Computed properties of CdSnBiSb (I212121)

This crystal was built from CdSnBi2 (I-42d) by replacing 50% of the Bi by Sb in an ordered pattern.

How was it computed?
Structure relaxed by r2SCAN in the program VASP. Relaxed separately: PBEsol (VASP) and the machine-learned potential PET-MAD-S 1.6.

Computing times, on virtual CPUs of a shared Intel Xeon server
Method | k-points | One run
r2SCAN (VASP) | 8×8×8 | not given
r2SCAN (GPAW) | 8×8×8 | 27 min on 8 CPUs
PBEsol (VASP) | 8×8×8 | not given
r2SCAN+D3(BJ) (VASP) | 8×8×8 | not given
HSE06 (VASP) | 4×4×4 | not given
PET-MAD-S 1.6 | n/a | under 1 s on 1 CPU
One run is the wall time to compute the 8-atom cell from scratch, at fixed geometry with those k-points, plus any analysis of its bands, orbitals and charges, which differs between methods.

What does the calculation predict?
Formation energy (eV/atom): r2SCAN gives −0.020, PBEsol gives 0.059, PET-MAD-S 1.6 gives −0.026
Volume per atom (Å³): r2SCAN gives 36.52, PBEsol gives 35.76, PET-MAD-S 1.6 gives 36.46
Bulk modulus (GPa): PET-MAD-S 1.6 gives 39

It has no band gap in r2SCAN.

What is known of its stability?
At 0 K, PET-MAD-S 1.6 finds no imaginary vibration in a supercell of 64 atoms.

Where are the atoms?
The crystal is orthorhombic (I212121). Its primitive cell in POSCAR format:
CdSnBiSb
1.0
-3.3572 3.2903 6.6117
3.3572 -3.2903 6.6117
3.3572 3.2903 -6.6117
Cd Sn Bi Sb
2 2 2 2
Direct
0.7379 0.2379 0.5
0.0121 0.0121 0
0.2518 0.7518 0.5
0.4982 0.4982 0
0.6403 0.625 0.5153
0.1097 0.125 0.4847
0.375 0.8666 0.9916
0.875 0.3834 0.0084